Computed properties of Hf3TiS2Se4Te2 (Cm)

Hf3TiS2Se4Te2 was built from Hf2SSe2Te (Pm; itself made from PtSSe by substitution) by replacing 25% of the Hf by Ti in an ordered pattern.

r2SCAN+D3(BJ): meta-GGA DFT (VASP), gave the structure
rev-vdW-DF2: plane-wave DFT (VASP), relaxed for itself

Computing times, on virtual CPUs of a shared Intel Xeon server
Method | k-points | One run
r2SCAN+D3(BJ) (VASP) | 5×5×5 | not given
r2SCAN+D3(BJ) (GPAW) | 5×5×5 | 5.9 min on 8 CPUs
rev-vdW-DF2 (VASP) | 5×5×5 | not given
One run is the wall time to compute the 12-atom cell from scratch, at fixed geometry with those k-points, plus any analysis of its bands, orbitals and charges, which differs between methods.

The formation energy's elemental references include the S8 molecule. The density of states is a broadened average over interpolated bands, and can be 20% or more from the value at the Fermi level itself.

Property | Method and value
Formation energy (eV/atom) | r2SCAN+D3(BJ) gives −1.413, rev-vdW-DF2 gives −1.239
Volume per atom (Å³) | r2SCAN+D3(BJ) gives 25.40, rev-vdW-DF2 gives 25.01
Density of states within 0.4 eV of E_F (states/eV per atom) | r2SCAN+D3(BJ) gives 0.21, rev-vdW-DF2 gives 0.27

It has no band gap in r2SCAN+D3(BJ), and the states at the Fermi level are mainly Ti d and Hf d.

Its r2SCAN+D3(BJ) energy of mixing from Hf2SSe2Te and Ti2SSe2Te in the Pm structure is +17 meV/atom.

data_Hf3TiS2Se4Te2
_symmetry_space_group_name_H-M 'Cm'
_symmetry_Int_Tables_number 8
_cell_length_a 12.781
_cell_length_b 7.414
_cell_length_c 9.01
_cell_angle_alpha 90
_cell_angle_beta 134.44
_cell_angle_gamma 90
loop_
_atom_site_label
_atom_site_fract_x
_atom_site_fract_y
_atom_site_fract_z
S1 0.3118 0.2561 0.8334
Se1 0.1208 0 0.9914
Se2 0.6242 0 0.9959
Se3 0.3683 0.2567 0.501
Te1 0.5338 0 0.3481
Te2 0.024 0 0.3355
Ti1 0.8347 0 0.6709
Hf1 0.3355 0 0.6746
Hf2 0.0834 0.2484 0.1574